Relaxed structures: MgCuO2

In MgCuO2, every Cu atom was replaced by Fe, Co or Ni. Each began in the structure of MgCuO2, and the atoms and the lattice relaxed within its symmetry.

MgCuO2 (Cmme), relaxed in r2SCAN (VASP):
{"group": "Cmme", "cell": {"a": 6.006, "b": 8.242, "c": 3.012}, "sites": [["Cu", "4e", 0.25, 0.25, 0], ["Mg", "4d", 0, 0, 0.5], ["O", "4a", 0.25, 0, 0], ["O", "4g", 0, 0.25, 0.5822]]}

MgCuO2 (Cmme), relaxed in PBEsol (GPAW):
{"group": "Cmme", "cell": {"a": 6.021, "b": 8.262, "c": 3.019}, "sites": [["Cu", "4e", 0.25, 0.25, 0], ["Mg", "4d", 0, 0, 0.5], ["O", "4a", 0.25, 0, 0], ["O", "4g", 0, 0.25, 0.5834]]}

MgCoO2 (P4/mmm), spin-polarized, not the ground state, relaxed in r2SCAN (VASP):
{"group": "P4/mmm", "cell": {"a": 2.951, "c": 4.28}, "sites": [["Co", "1b", 0, 0, 0.5], ["Mg", "1c", 0.5, 0.5, 0], ["O", "1a", 0, 0, 0], ["O", "1d", 0.5, 0.5, 0.5]]}

MgCoO2 (P4/mmm), spin-polarized, not the ground state, relaxed in PBEsol (GPAW):
{"group": "P4/mmm", "cell": {"a": 2.95, "c": 4.181}, "sites": [["Co", "1d", 0.5, 0.5, 0.5], ["Mg", "1a", 0, 0, 0], ["O", "1b", 0, 0, 0.5], ["O", "1c", 0.5, 0.5, 0]]}
